Relaxed structures: AuAl2

In AuAl2, every Al atom was replaced by Zn, Ga or In. Each began in the structure of AuAl2, and the atoms and the lattice relaxed within its symmetry.

AuZn2 (Fm-3m), held on the lattice of AuAl2, relaxed in PBEsol (our DFT code):
{"group": "Fm-3m", "cell": {"a": 6.003}, "sites": [["Au", "4a", 0, 0, 0], ["Zn", "8c", 0.25, 0.25, 0.25]]}

AuZn2 (Fm-3m), held on the lattice of AuAl2, relaxed in PBE (VASP):
{"group": "Fm-3m", "cell": {"a": 6.057}, "sites": [["Au", "4a", 0, 0, 0], ["Zn", "8c", 0.25, 0.25, 0.25]]}
